Hexagonal MoVP from first principles

MoVP was derived from NbVP (P-62m) by replacing Nb by Mo.

Method
Structure relaxed by PBEsol in our DFT code. Also run on that structure: the hybrid HSE06 (our DFT code). Relaxed separately: the machine-learned potential MACE-MPA-0 and r2SCAN (our DFT code).

Computing times, on virtual CPUs of a shared AMD EPYC server
Method | k-points | One run
PBEsol (our DFT code) | 6×6×10 | 28 s on 1 CPU
r2SCAN (our DFT code) | 6×6×10 | 45 s on 1 CPU
MGGAC (VASP) | 6×6×10 | not given
HSE06 (our DFT code) | 6×6×10 | 1.9 min on 6 CPUs
HISS (our DFT code) | 6×6×10 | 58 s on 6 CPUs
MACE-MPA-0 | n/a | under 1 s on 1 CPU
PBEsol+DMFT (w2dynamics) | 14×8×8 | not given
One run is the wall time to compute the 9-atom cell from scratch, at fixed geometry with those k-points, plus any analysis of its bands, orbitals and charges, which differs between methods. DMFT's k-points and times are for primitive cells, which can have fewer atoms, and one run covers its bands and all the iterations of its loop.

A machine-learned potential finds that this structure, once disturbed, distorts and gains at least 16 meV per atom. The formation energy's elemental references include orthorhombic P. HSE06 tends to make a metal's bands too wide and its moments too large, so a GGA is often nearer to measurement. The density of states is a broadened average over interpolated bands, and can be 20% or more from the value at the Fermi level itself.

Structure
data_MoVP
_symmetry_space_group_name_H-M 'P-62m'
_symmetry_Int_Tables_number 189
_cell_length_a 6.497
_cell_length_b 6.497
_cell_length_c 3.183
_cell_angle_alpha 90
_cell_angle_beta 90
_cell_angle_gamma 120
loop_
_atom_site_label
_atom_site_fract_x
_atom_site_fract_y
_atom_site_fract_z
P1 0 0 0
P2 0.3333 0.6667 0.5
V1 0 0.7412 0.5
Mo1 0 0.3973 0

Properties
Property | Method and value
Formation energy (eV/atom) | PBEsol gives −0.658, MACE-MPA-0 gives −0.605, r2SCAN gives −0.609
Volume per atom (Å³) | PBEsol gives 12.93, MACE-MPA-0 gives 13.28, r2SCAN gives 13.15
Density of states at E_F (states/eV per atom) | PBEsol gives 0.80, HSE06 gives 0.48, r2SCAN gives 0.73
Highest phonon at Γ (cm⁻¹) | PBEsol gives 474, MACE-MPA-0 gives 433

It has no band gap in PBEsol, and the states at the Fermi level are mainly V d and Mo d. It has none in HSE06 or HISS either. Dynamical mean-field theory (PBEsol+DMFT in w2dynamics; U = 3.2 eV and J = 0.53 eV on Mo d; U = 4.9 eV and J = 0.64 eV on V d; a static U of 2 eV on P p) describes the paramagnet at 600 K. Such results depend on U and J, and some true Mott insulators stay metals. The paramagnet is a Fermi liquid. It has a mass enhancement of 1.2 and no large unscreened d moment.

Stability
At 0 K, PBEsol finds it unstable, with imaginary vibration at the zone centre (down to 129i cm⁻¹).